Relaxed structures: Mn3PtS8

One point defect at a time was put into Mn3PtS8: Mn-on-S antisite (next to 3 Mn); Pt-on-S antisite (next to 3 Mn); S vacancy (next to 2 Mn and 1 Pt). The perfect cell has 24 atoms. Its lattice was held, and the atoms relaxed.

Mn3PtS8 (R-3m), spin-polarized, relaxed in rVV10:
{"group": "R-3m", "cell": {"a": 6.85, "c": 17.045}, "sites": [["Mn", "9d", 0, 0.5, 0.5], ["Pt", "3b", 0, 0, 0.5], ["S", "6c", 0, 0, 0.2435], ["S", "18h", 0.0076, 0.5038, 0.7554]]}

A neutral Pt-on-S antisite (next to 3 Mn) in Mn3PtS8 (R-3m), 24-atom cell, spin-polarized, relaxed in rVV10:
{"group": "R3m", "cell": {"a": 6.85, "c": 34.09}, "sites": [["Mn", "9b", 0.0014, 0.5007, 0.0018], ["Mn", "9b", 0.0024, 0.5012, 0.4989], ["Pt", "3a", 0, 0, 0.0004], ["Pt", "3a", 0, 0, 0.1198], ["Pt", "3a", 0, 0, 0.4995], ["S", "3a", 0, 0, 0.3738], ["S", "3a", 0, 0, 0.6306], ["S", "3a", 0, 0, 0.8714], ["S", "9b", 0.002, 0.501, 0.3741], ["S", "9b", 0.0106, 0.5053, 0.8709], ["S", "9b", 0.1691, 0.3383, 0.4601], ["S", "9b", 0.1716, 0.3432, 0.9623]]}

A neutral Pt-on-S antisite (next to 3 Mn) in Mn3PtS8 (R-3m), 24-atom cell, spin-polarized, relaxed in r2SCAN+rVV10:
{"group": "R3m", "cell": {"a": 6.783, "c": 34.342}, "sites": [["Mn", "9b", 0.1674, 0.3347, 0.8306], ["Mn", "9b", 0.1674, 0.3348, 0.3354], ["Pt", "3a", 0, 0, 0.0015], ["Pt", "3a", 0, 0, 0.38], ["Pt", "3a", 0, 0, 0.4986], ["S", "3a", 0, 0, 0.1261], ["S", "3a", 0, 0, 0.6299], ["S", "3a", 0, 0, 0.8681], ["S", "9b", 0.0008, 0.5004, 0.1257], ["S", "9b", 0.0023, 0.5011, 0.3735], ["S", "9b", 0.007, 0.5035, 0.8694], ["S", "9b", 0.1705, 0.341, 0.9641]]}

A neutral S vacancy (next to 2 Mn and 1 Pt) in Mn3PtS8 (R-3m), 24-atom cell, spin-polarized, relaxed in rVV10:
23
Lattice="0 -6.8501 0 -5.9321 3.425 -0.0459 2.0653 3.425 -11.3477" pbc="T T T"
S -1.876 0 -10.081
S -1.839 3.425 -10.06
S 1.064 -1.755 -10.029
S 1.064 1.755 -10.029
S -0.915 -1.752 -7.039
S -0.915 1.752 -7.039
S -3.971 3.425 -7.016
Mn -1.943 3.425 -5.754
Pt -1.901 0 -5.687
Mn 0.947 -1.588 -5.569
Mn 0.947 1.588 -5.569
S -2.975 -1.716 -4.45
S -2.975 1.716 -4.45
S 0.039 -3.425 -4.433
S 0.098 0 -4.183
S -1.995 -3.425 -1.36
S -4.891 -1.75 -1.371
S -4.891 1.75 -1.371
S -1.943 0 -1.33
Pt -5.918 0 -0.054
Mn -2.943 -5.135 -0.032
Mn -5.912 -3.425 -0.048
Mn -2.943 -1.715 -0.032

A neutral S vacancy (next to 2 Mn and 1 Pt) in Mn3PtS8 (R-3m), 24-atom cell, spin-polarized, relaxed in r2SCAN+rVV10:
23
Lattice="0 -6.7829 0 -5.874 3.3914 -0.0454 2.0465 3.3914 -11.4319" pbc="T T T"
S -1.859 0 -10.176
S -1.833 3.391 -10.16
S 1.066 -1.724 -10.136
S 1.066 1.724 -10.136
S -0.923 -1.717 -7.059
S -0.923 1.717 -7.059
S -3.91 3.391 -7.054
Mn -1.928 3.391 -5.777
Pt -1.886 0 -5.721
Mn 0.943 -1.582 -5.625
Mn 0.943 1.582 -5.625
S 0.041 -3.391 -4.477
S -2.932 -1.691 -4.492
S -2.932 1.691 -4.492
S 0.066 0 -4.217
S -4.849 -1.718 -1.359
S -4.849 1.718 -1.359
S -1.956 -3.391 -1.342
S -1.926 0 -1.325
Mn -5.853 -3.391 -0.057
Pt -5.855 0 -0.056
Mn -2.915 -5.087 -0.033
Mn -2.915 -1.696 -0.033
